Relaxed structures: Al2GaSb3

In Al2GaSb3, a fraction x of the Sb atoms was replaced by As. Every composition used one cell of 12 atoms with 6 of these sites, and the atoms and the lattice relaxed.

Al2GaSb3 (R3), relaxed in HSE06 (our DFT code):
{"group": "R3", "cell": {"a": 7.523, "c": 21.458}, "sites": [["Al", "3a", 0, 0, 0.5003], ["Al", "9b", 0.0004, 0.3335, 0.6667], ["Ga", "3a", 0, 0, 0.1671], ["Ga", "3a", 0, 0, 0.8334], ["Sb", "3a", 0, 0, 0.2915], ["Sb", "3a", 0, 0, 0.6249], ["Sb", "3a", 0, 0, 0.9578], ["Sb", "9b", 0.0011, 0.3336, 0.7916]]}

Al2GaSb3 (R3), relaxed in LDA (GPAW):
{"group": "R3", "cell": {"a": 7.421, "c": 21.195}, "sites": [["Al", "3a", 0, 0, 0.4997], ["Al", "9b", 0.0003, 0.3329, 0.9999], ["Ga", "3a", 0, 0, 0.1667], ["Ga", "3a", 0, 0, 0.8326], ["Sb", "3a", 0, 0, 0.0426], ["Sb", "3a", 0, 0, 0.3751], ["Sb", "3a", 0, 0, 0.7086], ["Sb", "9b", 0.0005, 0.3355, 0.5416]]}

Al2GaSb3 (R3), relaxed in TPSS (VASP):
{"group": "R3", "cell": {"a": 7.568, "c": 21.576}, "sites": [["Al", "3a", 0, 0, 0.4997], ["Al", "9b", 0.0003, 0.333, 0], ["Ga", "3a", 0, 0, 0.1667], ["Ga", "3a", 0, 0, 0.8328], ["Sb", "3a", 0, 0, 0.0423], ["Sb", "3a", 0, 0, 0.375], ["Sb", "3a", 0, 0, 0.7084], ["Sb", "9b", 0.0004, 0.3347, 0.5417]]}

Al4Ga2Sb5As (R3), relaxed in PBEsol (our DFT code):
{"group": "R3", "cell": {"a": 7.395, "c": 21.112}, "sites": [["Al", "3a", 0, 0, 0.494], ["Al", "9b", 0.0038, 0.3174, 0.3351], ["As", "3a", 0, 0, 0.3755], ["Ga", "3a", 0, 0, 0.1635], ["Ga", "3a", 0, 0, 0.8362], ["Sb", "3a", 0, 0, 0.0389], ["Sb", "3a", 0, 0, 0.7109], ["Sb", "9b", 0.0013, 0.3381, 0.8752]]}

Al4Ga2Sb5As (R3), relaxed in r2SCAN (our DFT code):
{"group": "R3", "cell": {"a": 7.417, "c": 21.192}, "sites": [["Al", "3a", 0, 0, 0.5061], ["Al", "9b", 0.0195, 0.3496, 0.3315], ["As", "3a", 0, 0, 0.6246], ["Ga", "3a", 0, 0, 0.1642], ["Ga", "3a", 0, 0, 0.8362], ["Sb", "3a", 0, 0, 0.2894], ["Sb", "3a", 0, 0, 0.9606], ["Sb", "9b", 0.0045, 0.3344, 0.4581]]}

Al4Ga2Sb5As (R3), relaxed in LDA (GPAW):
{"group": "R3", "cell": {"a": 7.324, "c": 20.919}, "sites": [["Al", "3a", 0, 0, 0.494], ["Al", "9b", 0.0036, 0.3178, 0.3351], ["As", "3a", 0, 0, 0.3754], ["Ga", "3a", 0, 0, 0.1636], ["Ga", "3a", 0, 0, 0.836], ["Sb", "3a", 0, 0, 0.0392], ["Sb", "3a", 0, 0, 0.7109], ["Sb", "9b", 0.0013, 0.3379, 0.8752]]}

Al2GaSbAs2 (P1), relaxed in PBEsol (our DFT code):
12
Lattice="3.5642 2.0492 6.7641 -3.5443 2.0474 6.7542 0.0084 -4.1112 6.7636" pbc="T T T"
Ga 0.081 -0.097 3.355
As 0.048 0.002 5.851
Al -1.225 -1.921 6.672
Al -1.045 2.031 6.741
Al 2.294 -0.099 6.86
As -1.149 2.011 9.24
Sb -1.162 -2.039 9.299
As 2.355 -0.02 9.343
Al 0.058 0.107 10.242
As -0.003 0.025 12.716
Ga -0.098 -0.047 16.846
Sb 0.009 -0.036 19.454

Al2GaSbAs2 (P1), relaxed in r2SCAN (our DFT code):
12
Lattice="3.5708 2.0546 6.7812 -3.5513 2.0519 6.7718 0.0074 -4.1185 6.7802" pbc="T T T"
Ga 0.078 -0.096 3.372
As 0.044 0 5.878
Al -1.048 2.038 6.766
Al 2.302 -0.1 6.869
Sb -1.166 -2.04 9.321
As -1.151 2.018 9.269
As 2.357 -0.017 9.357
Al 0.059 0.107 10.262
As -0.001 0.023 12.741
Al 2.341 0.126 13.472
Ga -0.099 -0.04 16.89
Sb 0.009 -0.032 19.502

Al2GaSbAs2 (P1), relaxed in LDA (GPAW):
12
Lattice="3.5363 2.0352 6.7145 -3.5173 2.0325 6.7053 0.0072 -4.0792 6.7134" pbc="T T T"
Ga 0.076 -0.09 3.331
As 0.045 0.002 5.813
Al -1.041 2.017 6.694
Al 2.277 -0.096 6.807
Sb -1.153 -2.021 9.229
As -1.14 1.996 9.172
As 2.334 -0.017 9.27
Al 0.055 0.104 10.165
As -0.004 0.024 12.621
Al 2.32 0.125 13.339
Ga -0.09 -0.043 16.728
Sb 0.008 -0.033 19.311

Al2GaSbAs2 (P1), relaxed in TPSS (VASP):
12
Lattice="3.594 2.0679 6.8113 -3.5716 2.0649 6.8005 0.0086 -4.1433 6.8091" pbc="T T T"
Ga 0.081 -0.097 3.374
As 0.048 0.003 5.9
Al -1.235 -1.934 6.718
Al -1.05 2.051 6.787
Al 2.313 -0.099 6.905
As -1.152 2.024 9.302
Sb -1.172 -2.051 9.363
As 2.368 -0.02 9.403
Al 0.059 0.108 10.311
As 0.001 0.029 12.802
Ga -0.097 -0.046 16.964
Sb 0.012 -0.03 19.592

Al4Ga2SbAs5 (R3), relaxed in PBEsol (our DFT code):
{"group": "R3", "cell": {"a": 7.02, "c": 20.027}, "sites": [["Al", "3a", 0, 0, 0.5028], ["Al", "9b", 0.0034, 0.354, 0.0017], ["As", "3a", 0, 0, 0.2885], ["As", "3a", 0, 0, 0.6263], ["As", "9b", 0.0011, 0.3297, 0.4583], ["Ga", "3a", 0, 0, 0.164], ["Ga", "3a", 0, 0, 0.8294], ["Sb", "3a", 0, 0, 0.9592]]}

Al4Ga2SbAs5 (R3), relaxed in r2SCAN (our DFT code):
{"group": "R3", "cell": {"a": 7.03, "c": 20.063}, "sites": [["Al", "3a", 0, 0, 0.4974], ["Al", "9b", 0.0201, 0.3362, 0.3317], ["As", "3a", 0, 0, 0.3739], ["As", "3a", 0, 0, 0.7109], ["As", "9b", 0.005, 0.3371, 0.2085], ["Ga", "3a", 0, 0, 0.1706], ["Ga", "3a", 0, 0, 0.8356], ["Sb", "3a", 0, 0, 0.0409]]}

Al4Ga2SbAs5 (R3), relaxed in LDA (GPAW):
{"group": "R3", "cell": {"a": 6.971, "c": 19.888}, "sites": [["Al", "3a", 0, 0, 0.5028], ["Al", "9b", 0.0032, 0.3534, 0.0016], ["As", "3a", 0, 0, 0.2887], ["As", "3a", 0, 0, 0.6263], ["As", "9b", 0.001, 0.3292, 0.4581], ["Ga", "3a", 0, 0, 0.1641], ["Ga", "3a", 0, 0, 0.8297], ["Sb", "3a", 0, 0, 0.9592]]}

Al2GaAs3 (R3), relaxed in HSE06 (our DFT code):
{"group": "R3", "cell": {"a": 6.944, "c": 19.784}, "sites": [["Al", "3a", 0, 0, 0.5003], ["Al", "9b", 0.0002, 0.3331, 0.6666], ["As", "3a", 0, 0, 0.2918], ["As", "3a", 0, 0, 0.6249], ["As", "3a", 0, 0, 0.9585], ["As", "9b", 0.0003, 0.3336, 0.1247], ["Ga", "3a", 0, 0, 0.167], ["Ga", "3a", 0, 0, 0.8336]]}

Al2GaAs3 (R3), relaxed in LDA (GPAW):
{"group": "R3", "cell": {"a": 6.882, "c": 19.625}, "sites": [["Al", "3a", 0, 0, 0.5004], ["Al", "9b", 0.0002, 0.3338, 0.3332], ["As", "3a", 0, 0, 0.2919], ["As", "3a", 0, 0, 0.6249], ["As", "3a", 0, 0, 0.9584], ["As", "9b", 0.0003, 0.3335, 0.1247], ["Ga", "3a", 0, 0, 0.1671], ["Ga", "3a", 0, 0, 0.8337]]}

Al2GaAs3 (R3), relaxed in TPSS (VASP):
{"group": "R3", "cell": {"a": 6.977, "c": 19.87}, "sites": [["Al", "3a", 0, 0, 0.4997], ["Al", "9b", 0.0004, 0.3336, 0.0002], ["As", "3a", 0, 0, 0.0414], ["As", "3a", 0, 0, 0.3751], ["As", "3a", 0, 0, 0.7081], ["As", "9b", 0, 0.3328, 0.542], ["Ga", "3a", 0, 0, 0.1664], ["Ga", "3a", 0, 0, 0.833]]}
